TmYFe4Ge4 (P4/mmm)

The starting structure is that of SmYMn4Ge4 (P4/mmm), with Sm replaced by Tm, and Mn replaced by Fe.

Method
VASP relaxed the atoms and the lattice in PBE, with PBE PAW potentials (Fe_pv, Ge_d, Y_sv, Tm_3), a 520 eV cutoff, Gaussian smearing of 0.1 eV and 7×7×2 k-points along the computed cell's own vectors. The spins are collinear and spin–orbit coupling is left out, so no moment has an orbital part. An atom's moment is the part within a sphere round it, so the atoms' moments needn't add up to the cell's. In a test, such moments on V to Ni lay typically 0.2 to 0.4 μB from measured ordered moments. In a test, a search of spin orders like the one below ended with antiparallel spins for three in four known antiferromagnets, and with parallel ones for seven in eight ferromagnets.

Computing times, on virtual CPUs of a shared server
Method | k-points | Work | Runs | Total CPU time
PBE (VASP) | 7×7×2 | 1 cell of 20 atoms, relaxed | 12 | 9.2 h
A total includes any relaxation, mostly from another method's geometry, and further runs for band edges, spin states, other properties or references, whose cells and meshes can differ.

The 4f electrons of Tm are frozen in the core, as in Tm³⁺, so no computed moment includes theirs. By Hund's rules the free ion has 7 μB, from spin and orbit together, and a crystal's field can lower that. The PBE formation energy is against the pure elements, each relaxed by the same method, and has no fitted corrections. In a test on known compounds, such values lay typically 0.05 eV per atom from measured enthalpies, and over 0.18 in one case of ten. It doesn't show whether the crystal is stable against other compounds.

Structure
The crystal is tetragonal (P4/mmm). Its 20-atom cell in extended XYZ format, in Å:
20
Lattice="3.9575 0 0 0 3.9575 0 0 0 20.3991" pbc="T T T"
Fe 0 1.979 2.534
Fe 1.979 0 7.666
Fe 1.979 0 2.534
Fe 0 1.979 7.666
Fe 0 1.979 12.733
Fe 1.979 0 17.865
Fe 1.979 0 12.733
Fe 0 1.979 17.865
Ge 1.979 1.979 1.278
Ge 0 0 6.403
Ge 0 0 3.797
Ge 1.979 1.979 8.921
Ge 1.979 1.979 11.478
Ge 0 0 16.602
Ge 0 0 13.996
Ge 1.979 1.979 19.121
Y 1.979 1.979 5.1
Y 1.979 1.979 15.299
Tm 0 0 0
Tm 0 0 10.2

Spin moments in μB, without the 4f electrons of Tm, in the same order of atoms:
PBE: 0.91 −0.91 0.91 −0.91 −0.91 0.91 −0.91 0.91 −0.05 0.04 −0.04 0.05 0.05 −0.04 0.04 −0.05 0.00 0.00 −0.02 0.02

Results
Property | Method and value
Net spin moment of the 20-atom cell, without the 4f electrons of Tm | PBE gives 0.00 μB
Formation energy | PBE gives −0.452 eV/atom
Volume | PBE gives 15.97 Å³ per atom

In PBE the state given has antiparallel spins that cancel, and no gap or one of under 0.1 eV. Its spins started with sizes of 3 μB on Fe. The cell was doubled to hold this order. The crystal was first relaxed from a start with parallel spins, and two other patterns of signs were then tried at that geometry. The lower lay 2 meV per atom of Fe below the first state, so it was relaxed in its turn and is the one given. The first had parallel spins, with a net moment of 5.86 μB for this cell. So small a difference leaves the true order open. The relaxation kept the symmetry of the atoms and their starting spins. Any distortions of under 0.02 Å were then averaged out.